Monoclinic PtAl6 from first principles

PtAl6 was built from CuAl6 (C2/m; itself made from Al by substitution) by replacing Cu by Pt.

We optimised the atoms and lattice with plane-wave r2SCAN, keeping the symmetry. For comparison we relaxed it with the hybrid HSE06 and PBEsol.

Computing times, on virtual CPUs of a shared AMD EPYC server
Method | k-points | One run
r2SCAN | 14×14×5 | 94 s on 1 CPU
PBEsol | 14×14×5 | 67 s on 1 CPU
r2SCAN+SOC | 14×14×5 | 93 s on 2 CPUs
HSE06 | 11×11×4 | 57 s on 4 CPUs
One run is the wall time to compute the 7-atom cell from scratch, at fixed geometry with those k-points, plus any analysis of its bands, orbitals and charges, which differs between methods.

The resistivity is only the part that phonons cause in a perfect, ordered crystal, by the Boltzmann equation with harmonic phonons and no thermal expansion. In tests, half of 74 compounds measured 1.1 to 2 times r2SCAN's value, or 1.2 to 2.1 times PBEsol's, in part from their defects. A quarter measured more, carbides often several times as much, and a few about a third less than was computed. Spin-orbit coupling is left out, and can matter with Pt: in tests with Ta, W, Re, Ir and Pt, leaving it out put the resistivity 4 to 36% low. The mean over directions is the inverse of the mean conductivity, and is near a polycrystal's value. HSE06 tends to make a metal's bands too wide and its moments too large, so a GGA is often nearer to measurement.

The crystal is monoclinic (C2/m). Its primitive cell in fractional coordinates:
a, b, c = 4.767, 4.767, 8.24 Å; α, β, γ = 95°, 95°, 35.32°
Al 0.7035 0.7035 0.861
Al 0.2965 0.2965 0.139
Al 0.8588 0.8588 0.4257
Al 0.4218 0.4218 0.7229
Al 0.5782 0.5782 0.2771
Al 0.1412 0.1412 0.5743
Pt 0 0 0

Method | Formation energy (eV/atom) | Volume per atom (Å³) | Resistivity from phonons at 300 K (mean over directions), in μΩ cm | Bulk modulus (GPa)
r2SCAN | −0.298 | 15.40 | 10.20 | n/a
HSE06 | −0.332 | 15.58 | n/a | 106
PBEsol | −0.286 | 15.51 | 11.72 | 105

It has no band gap in r2SCAN. It has none in HSE06 either.

At 0 K, r2SCAN finds no imaginary vibration in a supercell of 350 atoms, though the machine-learned potential MACE-MPA-0 finds a vibration that is very soft or unstable.